Relaxed structures: TiO2

Shear strain was applied to TiO2 between [001] and [010]. The strain is the decrease of the right angle between them, in hundredths of a radian. Only the atoms relaxed in the strained cells.

TiO2 (C2/m), +2.25% shear strain between [001] and [010], relaxed in HSE06 (VASP):
{"group": "P-1", "cell": {"a": 3.725, "b": 6.349, "c": 6.536, "alpha": 105.88, "beta": 91.29, "gamma": 106.68}, "sites": [["O", "2i", 0.0535, 0.1164, 0.8708], ["O", "2i", 0.1375, 0.2656, 0.5039], ["O", "2i", 0.2651, 0.5274, 0.1537], ["O", "2i", 0.3572, 0.7219, 0.7935], ["Ti", "2i", 0.1058, 0.2013, 0.2093], ["Ti", "2i", 0.1932, 0.3888, 0.782]]}

TiO2 (C2/m), +2.25% shear strain between [001] and [010], relaxed in PBEsol (VASP):
{"group": "P-1", "cell": {"a": 3.734, "b": 6.356, "c": 6.538, "alpha": 105.83, "beta": 91.29, "gamma": 106.71}, "sites": [["O", "2i", 0.0531, 0.1166, 0.8699], ["O", "2i", 0.1384, 0.2675, 0.5035], ["O", "2i", 0.2653, 0.5273, 0.1513], ["O", "2i", 0.3576, 0.7234, 0.7949], ["Ti", "2i", 0.1068, 0.2019, 0.2086], ["Ti", "2i", 0.1936, 0.3902, 0.7841]]}

TiO2 (C2/m), +4.5% shear strain between [001] and [010], relaxed in HSE06 (VASP):
{"group": "P-1", "cell": {"a": 3.726, "b": 6.337, "c": 6.538, "alpha": 105.52, "beta": 92.58, "gamma": 106.34}, "sites": [["O", "2i", 0.0488, 0.1164, 0.8706], ["O", "2i", 0.1422, 0.2654, 0.5039], ["O", "2i", 0.2665, 0.5273, 0.1535], ["O", "2i", 0.3533, 0.7218, 0.7935], ["Ti", "2i", 0.1109, 0.2014, 0.2093], ["Ti", "2i", 0.192, 0.3887, 0.7818]]}

TiO2 (C2/m), +4.5% shear strain between [001] and [010], relaxed in PBEsol (VASP):
{"group": "P-1", "cell": {"a": 3.735, "b": 6.344, "c": 6.539, "alpha": 105.47, "beta": 92.58, "gamma": 106.36}, "sites": [["O", "2i", 0.0479, 0.1166, 0.8698], ["O", "2i", 0.1431, 0.2673, 0.5035], ["O", "2i", 0.2668, 0.5272, 0.1512], ["O", "2i", 0.3535, 0.7232, 0.7949], ["Ti", "2i", 0.1126, 0.202, 0.2086], ["Ti", "2i", 0.1921, 0.39, 0.7839]]}

TiO2 (C2/m), +4.5% shear strain between [001] and [010], relaxed in r2SCAN (VASP):
{"group": "P-1", "cell": {"a": 3.745, "b": 6.364, "c": 6.561, "alpha": 105.49, "beta": 92.58, "gamma": 106.36}, "sites": [["O", "2i", 0.0487, 0.1169, 0.8706], ["O", "2i", 0.1425, 0.266, 0.5037], ["O", "2i", 0.2667, 0.5273, 0.1521], ["O", "2i", 0.3536, 0.7229, 0.7945], ["Ti", "2i", 0.1116, 0.2015, 0.2093], ["Ti", "2i", 0.1918, 0.3895, 0.7834]]}

TiO2 (C2/m), +6.75% shear strain between [001] and [010], relaxed in HSE06 (VASP):
{"group": "P-1", "cell": {"a": 3.727, "b": 6.326, "c": 6.54, "alpha": 105.16, "beta": 93.87, "gamma": 106.0}, "sites": [["O", "2i", 0.0441, 0.1162, 0.8704], ["O", "2i", 0.1468, 0.265, 0.504], ["O", "2i", 0.2677, 0.5271, 0.1534], ["O", "2i", 0.3495, 0.7215, 0.7936], ["Ti", "2i", 0.1159, 0.2015, 0.2094], ["Ti", "2i", 0.1909, 0.3884, 0.7815]]}

TiO2 (C2/m), +6.75% shear strain between [001] and [010], relaxed in PBEsol (VASP):
{"group": "P-1", "cell": {"a": 3.736, "b": 6.333, "c": 6.541, "alpha": 105.11, "beta": 93.87, "gamma": 106.02}, "sites": [["O", "2i", 0.0425, 0.1164, 0.8695], ["O", "2i", 0.1476, 0.2671, 0.5036], ["O", "2i", 0.2682, 0.5269, 0.151], ["O", "2i", 0.3494, 0.723, 0.795], ["Ti", "2i", 0.1184, 0.2021, 0.2087], ["Ti", "2i", 0.1906, 0.3898, 0.7835]]}

TiO2 (C2/m), +6.75% shear strain between [001] and [010], relaxed in r2SCAN (VASP):
{"group": "P-1", "cell": {"a": 3.746, "b": 6.352, "c": 6.563, "alpha": 105.13, "beta": 93.87, "gamma": 106.02}, "sites": [["O", "2i", 0.0438, 0.1168, 0.8703], ["O", "2i", 0.1472, 0.2657, 0.5038], ["O", "2i", 0.268, 0.5271, 0.1519], ["O", "2i", 0.3497, 0.7226, 0.7946], ["Ti", "2i", 0.1168, 0.2017, 0.2094], ["Ti", "2i", 0.1903, 0.3893, 0.7831]]}
